Pb5SSe2Te2 (R-3m)

The starting structure is that of PbSe (Fm-3m), with 2/5 of the Se replaced by Te and 1/5 of the Se replaced by S in one ordered arrangement.

Method
The geometry is from r2SCAN (our DFT code, 500 eV cutoff) under symmetry constraints. Single-point runs followed with G0W0@r2SCAN (VASP).

Computing times, on virtual CPUs of a shared AMD EPYC server
Method | k-points | One run
r2SCAN (our DFT code) | 6×6×6 | 80 s on 1 CPU
r2SCAN (VASP) | 6×6×6 | not given
TASK (VASP) | 6×6×6 | not given
SOGGA11-X (VASP) | 3×3×3 | not given
HSE06 (our DFT code) | 3×3×3 | 59 s on 2 CPUs
G0W0@r2SCAN (VASP) | 4×4×4 | not given
One run is the wall time to compute the 10-atom cell from scratch, at fixed geometry with those k-points, plus any analysis of its bands, orbitals and charges, which differs between methods.

The G0W0@r2SCAN gap is rough, as its basis and k-mesh aren't fully converged. Spin-orbit coupling is left out of the properties listed below, though the crystal holds Pb and Te. The formation energy's elemental references include the S8 molecule.

Properties
Property | Method and value
Band gap (eV) | r2SCAN gives 0.74, G0W0@r2SCAN gives 0.83
Formation energy (eV/atom) | r2SCAN gives −0.602
Volume per atom (Å³) | r2SCAN gives 30.91

In r2SCAN the gap is direct; the valence edge is mainly Te p and Pb s; the conduction edge is mainly Pb p. SOGGA11-X typically makes a semiconductor's gap 1.6 eV too wide. The hybrid SOGGA11-X in the program VASP disagrees on the band gap, giving 2.20 eV. TASK in the program VASP disagrees on the band gap, giving 1.34 eV.

Stability
The polar vibrations of monochalcogenides of Ge, Sn or Pb are sensitive to the pseudopotential, the basis and, with a narrow gap or none, the k-mesh. Under one functional, two programs can differ on them by tens of cm⁻¹, and even on whether the cell is stable, so a difference between methods needn't come from the functional. At 0 K, r2SCAN finds a vibration that is very soft or unstable, though PBEsol in our DFT code finds no imaginary vibration at the zone centre.

Structure
data_Pb5SSe2Te2
_symmetry_space_group_name_H-M 'R-3m'
_symmetry_Int_Tables_number 166
_cell_length_a 4.44
_cell_length_b 4.44
_cell_length_c 54.313
_cell_angle_alpha 90
_cell_angle_beta 90
_cell_angle_gamma 120
loop_
_atom_site_label
_atom_site_fract_x
_atom_site_fract_y
_atom_site_fract_z
S1 0 0 0
Se1 0 0 0.3955
Te1 0 0 0.2029
Pb1 0 0 0.094
Pb2 0 0 0.5
Pb3 0 0 0.3036